Relaxed structures: SnSiO4

Shear strain was applied to SnSiO4 between [100] and [010]. The strain is the decrease of the right angle between them, in hundredths of a radian. Indices refer to the conventional cell of the ordered crystal (P21). Only the atoms relaxed in the strained cells.

SnSiO4 (P21), +1.8% shear strain between [100] and [010], relaxed in PBEsol (VASP):
12
Lattice="5.3292 0.048 -0.0001 0.0381 4.2372 0 -0.0109 -0.0001 7.8069" pbc="T T T"
O 0.209 3.38 0.56
Si 0.396 0.728 0.889
O 1.968 1.068 1.11
O 4.923 1.155 2.258
Sn 3.036 1.117 2.726
O 2.879 3.224 3.15
O 2.471 1.109 4.661
Sn 2.316 3.243 5.085
O 0.427 3.242 5.546
O 3.386 3.232 6.701
Si 4.961 2.9 6.916
O 5.166 1.312 7.241

SnSiO4 (P21), +3.6% shear strain between [100] and [010], relaxed in PBEsol (VASP):
12
Lattice="5.3292 0.0959 -0.0001 0.0763 4.2372 0 -0.0109 -0.0002 7.8069" pbc="T T T"
O 0.246 3.379 0.556
Si 0.406 0.725 0.887
O 1.977 1.068 1.112
O 4.93 1.195 2.257
Sn 3.044 1.137 2.728
O 2.904 3.246 3.152
O 2.479 1.134 4.662
Sn 2.342 3.271 5.087
O 0.452 3.251 5.544
O 3.413 3.279 6.702
Si 4.99 2.951 6.915
O 5.186 1.361 7.237

SnSiO4 (P21), +5.4% shear strain between [100] and [010], relaxed in PBEsol (VASP):
12
Lattice="5.3292 0.1439 -0.0001 0.1144 4.2372 0 -0.0109 -0.0003 7.8069" pbc="T T T"
O 0.283 3.378 0.553
Si 0.416 0.722 0.886
O 1.986 1.068 1.115
O 4.936 1.235 2.255
Sn 3.052 1.157 2.73
O 2.93 3.268 3.154
O 2.485 1.16 4.664
Sn 2.367 3.299 5.089
O 0.477 3.26 5.543
O 3.44 3.325 6.704
Si 5.018 3.002 6.914
O 5.207 1.411 7.234
